Computed properties of CaMg2Zn3 (P4/mmm)

This crystal was built from CaMg2Au3 (P4/mmm) by replacing Au by Ag, then replacing Ag by Zn.

The geometry is from r2SCAN (500 eV cutoff) under symmetry constraints. Values from the hybrid HSE06, PBEsol and the machine-learned potential MACE-MPA-0 follow a separate relaxation.

Computing times, on virtual CPUs of a shared AMD EPYC server
Method | k-points | One run
r2SCAN | 12×12×4 | 50 s on 1 CPU
PBEsol | 12×12×4 | 27 s on 1 CPU
r2SCAN (second run) | 12×12×4 | 30 s on 1 CPU
HSE06 | 10×10×3 | 36 s on 4 CPUs
MACE-MPA-0 | n/a | under 1 s on 1 CPU
One run is the wall time to compute the 6-atom cell from scratch, at fixed geometry with those k-points, plus any analysis of its bands, orbitals and charges, which differs between methods.

HSE06 tends to make a metal's bands too wide and its moments too large, so a GGA is often nearer to measurement. The density of states is a broadened average over interpolated bands, and can be 20% or more from the value at the Fermi level itself.

{"space_group": "P4/mmm (No. 123)", "abc_angstrom": [3.415, 3.415, 10.035], "angles": [90, 90, 90], "sites": [["Mg", "2g", 0, 0, 0.3456], ["Ca", "1a", 0, 0, 0], ["Zn", "1d", 0.5, 0.5, 0.5], ["Zn", "2h", 0.5, 0.5, 0.2027]]}

At 0 K, r2SCAN finds no imaginary vibration at the zone centre, though MACE-MPA-0 finds it unstable, with imaginary vibration in a supercell of 24 atoms (down to 31i cm⁻¹).

Formation energy (eV/atom): r2SCAN gives −0.136, HSE06 gives −0.118, PBEsol gives −0.124, MACE-MPA-0 gives −0.146
Volume per atom (Å³): r2SCAN gives 19.50, HSE06 gives 20.33, PBEsol gives 19.19, MACE-MPA-0 gives 20.11
Bulk modulus (GPa): HSE06 gives 41, PBEsol gives 48, MACE-MPA-0 gives 40
Density of states at E_F (states/eV per atom): r2SCAN gives 0.36, HSE06 gives 0.31, PBEsol gives 0.38
Highest phonon at Γ (cm⁻¹): r2SCAN gives 248, HSE06 gives 223, PBEsol gives 244, MACE-MPA-0 gives 196

It has no band gap in r2SCAN. It has none in HSE06 either.